Relaxed structures: YPt2Si2

In YPt2Si2, every Si atom was replaced by Ga, Sn, Sb or Pb. Each began in the structure of YPt2Si2, and the atoms and the lattice relaxed within its symmetry.

YPt2Si2 (I4/mmm), unstable to distortion according to a learned potential, relaxed in PBE (VASP):
{"group": "I4/mmm", "cell": {"a": 4.191, "c": 9.879}, "sites": [["Pt", "4d", 0, 0.5, 0.25], ["Si", "4e", 0, 0, 0.3818], ["Y", "2a", 0, 0, 0]]}

YPt2Pb2 (I4/mmm), unstable to distortion according to a learned potential, relaxed in PBE (VASP):
{"group": "I4/mmm", "cell": {"a": 4.989, "c": 10.079}, "sites": [["Pb", "4e", 0, 0, 0.3569], ["Pt", "4d", 0, 0.5, 0.25], ["Y", "2a", 0, 0, 0]]}

YPt2Ga2 (I4/mmm), held on the lattice of YPt2Si2, relaxed in PBE (VASP):
{"group": "I4/mmm", "cell": {"a": 4.191, "c": 9.879}, "sites": [["Ga", "4e", 0, 0, 0.3822], ["Pt", "4d", 0, 0.5, 0.25], ["Y", "2a", 0, 0, 0]]}
